Relaxed structures: YNbSe4

Biaxial strain was applied to YNbSe4 in the (010) plane. Positive strain is tensile. The atoms and the rest of the lattice relaxed, so that the only stress is the imposed one.

YNbSe4 (C2/c), relaxed in HSE06:
{"group": "C2/c", "cell": {"a": 8.108, "b": 14.137, "c": 6.408, "beta": 126.28}, "sites": [["Nb", "4e", 0, 0.4155, 0.25], ["Se", "8f", 0.1225, 0.2919, 0.1098], ["Se", "8f", 0.2444, 0.0341, 0.2619], ["Y", "4e", 0, 0.1285, 0.75]]}

YNbSe4 (C2/c), -2% biaxial strain in the (010) plane, relaxed in r2SCAN:
{"group": "C2/c", "cell": {"a": 7.997, "b": 14.42, "c": 6.313, "beta": 126.49}, "sites": [["Nb", "4e", 0, 0.4153, 0.25], ["Se", "8f", 0.1228, 0.2919, 0.1098], ["Se", "8f", 0.2415, 0.0339, 0.2599], ["Y", "4e", 0, 0.1289, 0.75]]}

YNbSe4 (C2/c), -2% biaxial strain in the (010) plane, relaxed in PBEsol:
{"group": "C2/c", "cell": {"a": 7.768, "b": 14.265, "c": 6.221, "beta": 125.54}, "sites": [["Nb", "4e", 0, 0.4177, 0.25], ["Se", "8f", 0.11, 0.2917, 0.0899], ["Se", "8f", 0.2378, 0.0343, 0.2575], ["Y", "4e", 0, 0.1297, 0.75]]}

YNbSe4 (C2/c), -2% biaxial strain in the (010) plane, relaxed in HSE06:
{"group": "C2/c", "cell": {"a": 7.946, "b": 14.401, "c": 6.28, "beta": 126.28}, "sites": [["Nb", "4e", 0, 0.4154, 0.25], ["Se", "8f", 0.1198, 0.2929, 0.1048], ["Se", "8f", 0.2418, 0.0334, 0.26], ["Y", "4e", 0, 0.1285, 0.75]]}

YNbSe4 (C2/c), -1% biaxial strain in the (010) plane, relaxed in r2SCAN:
{"group": "C2/c", "cell": {"a": 8.078, "b": 14.286, "c": 6.377, "beta": 126.49}, "sites": [["Nb", "4e", 0, 0.4153, 0.25], ["Se", "8f", 0.1242, 0.2915, 0.1122], ["Se", "8f", 0.2427, 0.0342, 0.2609], ["Y", "4e", 0, 0.1289, 0.75]]}

YNbSe4 (C2/c), -1% biaxial strain in the (010) plane, relaxed in PBEsol:
{"group": "C2/c", "cell": {"a": 7.847, "b": 14.122, "c": 6.284, "beta": 125.54}, "sites": [["Nb", "4e", 0, 0.4177, 0.25], ["Se", "8f", 0.1124, 0.291, 0.0937], ["Se", "8f", 0.2393, 0.0348, 0.2585], ["Y", "4e", 0, 0.1296, 0.75]]}

YNbSe4 (C2/c), -1% biaxial strain in the (010) plane, relaxed in HSE06:
{"group": "C2/c", "cell": {"a": 8.027, "b": 14.265, "c": 6.344, "beta": 126.28}, "sites": [["Nb", "4e", 0, 0.4154, 0.25], ["Se", "8f", 0.1213, 0.2924, 0.1075], ["Se", "8f", 0.2431, 0.0338, 0.261], ["Y", "4e", 0, 0.1285, 0.75]]}

YNbSe4 (C2/c), +1% biaxial strain in the (010) plane, relaxed in r2SCAN:
{"group": "C2/c", "cell": {"a": 8.242, "b": 14.035, "c": 6.506, "beta": 126.49}, "sites": [["Nb", "4e", 0, 0.4154, 0.25], ["Se", "8f", 0.1258, 0.2907, 0.1154], ["Se", "8f", 0.2451, 0.0347, 0.2628], ["Y", "4e", 0, 0.1289, 0.75]]}

YNbSe4 (C2/c), +1% biaxial strain in the (010) plane, relaxed in PBEsol:
{"group": "C2/c", "cell": {"a": 8.006, "b": 13.857, "c": 6.411, "beta": 125.54}, "sites": [["Nb", "4e", 0, 0.4179, 0.25], ["Se", "8f", 0.1159, 0.29, 0.0995], ["Se", "8f", 0.2421, 0.0356, 0.2604], ["Y", "4e", 0, 0.1294, 0.75]]}

YNbSe4 (C2/c), +1% biaxial strain in the (010) plane, relaxed in HSE06:
{"group": "C2/c", "cell": {"a": 8.189, "b": 14.015, "c": 6.472, "beta": 126.28}, "sites": [["Nb", "4e", 0, 0.4155, 0.25], ["Se", "8f", 0.1234, 0.2915, 0.1117], ["Se", "8f", 0.2456, 0.0343, 0.2629], ["Y", "4e", 0, 0.1284, 0.75]]}

YNbSe4 (C2/c), +2% biaxial strain in the (010) plane, relaxed in r2SCAN:
{"group": "C2/c", "cell": {"a": 8.323, "b": 13.917, "c": 6.571, "beta": 126.49}, "sites": [["Nb", "4e", 0, 0.4155, 0.25], ["Se", "8f", 0.1262, 0.2903, 0.1164], ["Se", "8f", 0.2463, 0.0348, 0.2637], ["Y", "4e", 0, 0.1289, 0.75]]}

YNbSe4 (C2/c), +2% biaxial strain in the (010) plane, relaxed in PBEsol:
{"group": "C2/c", "cell": {"a": 8.085, "b": 13.732, "c": 6.474, "beta": 125.54}, "sites": [["Nb", "4e", 0, 0.4179, 0.25], ["Se", "8f", 0.1172, 0.2896, 0.1017], ["Se", "8f", 0.2434, 0.0359, 0.2613], ["Y", "4e", 0, 0.1294, 0.75]]}

YNbSe4 (C2/c), +2% biaxial strain in the (010) plane, relaxed in HSE06:
{"group": "C2/c", "cell": {"a": 8.27, "b": 13.896, "c": 6.537, "beta": 126.28}, "sites": [["Nb", "4e", 0, 0.4155, 0.25], ["Se", "8f", 0.124, 0.2911, 0.113], ["Se", "8f", 0.2469, 0.0345, 0.2638], ["Y", "4e", 0, 0.1285, 0.75]]}

YNbSe4 (C2/c), +2% biaxial strain in the (010) plane, other dimensions held, relaxed in r2SCAN:
{"group": "C2/c", "cell": {"a": 8.323, "b": 14.156, "c": 6.571, "beta": 126.49}, "sites": [["Nb", "4e", 0, 0.4153, 0.25], ["Se", "8f", 0.1269, 0.2919, 0.117], ["Se", "8f", 0.2467, 0.0342, 0.2643], ["Y", "4e", 0, 0.1286, 0.75]]}

YNbSe4 (C2/c), +2% biaxial strain in the (010) plane, other dimensions held, relaxed in PBEsol:
{"group": "C2/c", "cell": {"a": 8.085, "b": 13.986, "c": 6.474, "beta": 125.54}, "sites": [["Nb", "4e", 0, 0.4177, 0.25], ["Se", "8f", 0.1166, 0.2912, 0.1002], ["Se", "8f", 0.2439, 0.0347, 0.2616], ["Y", "4e", 0, 0.1297, 0.75]]}

YNbSe4 (C2/c), +2% biaxial strain in the (010) plane, other dimensions held, relaxed in HSE06:
{"group": "C2/c", "cell": {"a": 8.27, "b": 14.138, "c": 6.537, "beta": 126.28}, "sites": [["Nb", "4e", 0, 0.4155, 0.25], ["Se", "8f", 0.1246, 0.2928, 0.1135], ["Se", "8f", 0.2472, 0.0337, 0.2644], ["Y", "4e", 0, 0.1282, 0.75]]}
